Monoclinic La2Yb2Se5S from first principles

La2Yb2Se5S was derived from LaYbS3 (Cmcm) by replacing 83.3% of the S by Se in an ordered pattern.

How was it computed?
VASP relaxed the cell in r2SCAN, with PBE PAW potentials (S, Se, La, Yb_3), a 450 eV cutoff, Gaussian smearing of 0.02 eV. That geometry also served for the hybrid HSE06 (VASP).

Computing times, on virtual CPUs of a shared Intel Xeon server
Method | k-points | One run
r2SCAN (VASP) | 7×7×3 | 2.9 min on 12 CPUs
HSE06 (VASP) | 4×4×2 | 13 min on 16 CPUs
One run is the wall time to compute the 10-atom cell from scratch, at fixed geometry with those k-points, plus any analysis of its bands, orbitals and charges, which differs between methods.

The formation energy's elemental references include the S8 molecule. r2SCAN: The 4f electrons are frozen in the core as in Yb3+, so there are no 4f levels or moments. HSE06: The 4f electrons are frozen in the core as in Yb3+, so there are no 4f levels or moments.

Where are the atoms?
The crystal is monoclinic (Cm). Its primitive cell in fractional coordinates:
a, b, c = 6.827, 6.827, 10.009 Å; α, β, γ = 90.04°, 89.96°, 145.63°
Se 0.0842 0.9158 0.2506
Se 0.9168 0.0832 0.7495
Se 0.6411 0.3589 0.558
Se 0.3583 0.6417 0.0647
Se 0.6418 0.3582 0.9369
S 0.3624 0.6376 0.4373
La 0.7506 0.2494 0.2583
La 0.2506 0.7494 0.7471
Yb 0.0001 0.9999 0.0006
Yb 0.9943 0.0057 0.497

What is known of its stability?
At 0 K, PBEsol in the program VASP finds no imaginary vibration at the zone centre. Its r2SCAN energy of mixing from LaYbS3 and LaYbSe3 in the Cmcm structure is +13 meV/atom.

What does the calculation predict?
Method | Band gap (eV) | Formation energy (eV/atom) | Volume per atom (Å³) | Bulk modulus (GPa)
r2SCAN | 0.86 | −2.310 | 26.34 | 69
HSE06 | 1.21 | n/a | n/a | n/a

In r2SCAN the gap is indirect; the valence edge is mainly Se p; the conduction edge is mainly Yb d and La d. PBEsol in the program VASP disagrees on the band gap, giving 0.34 eV. The machine-learned potential MACE-MPA-0 disagrees on the bulk modulus, giving 46 GPa.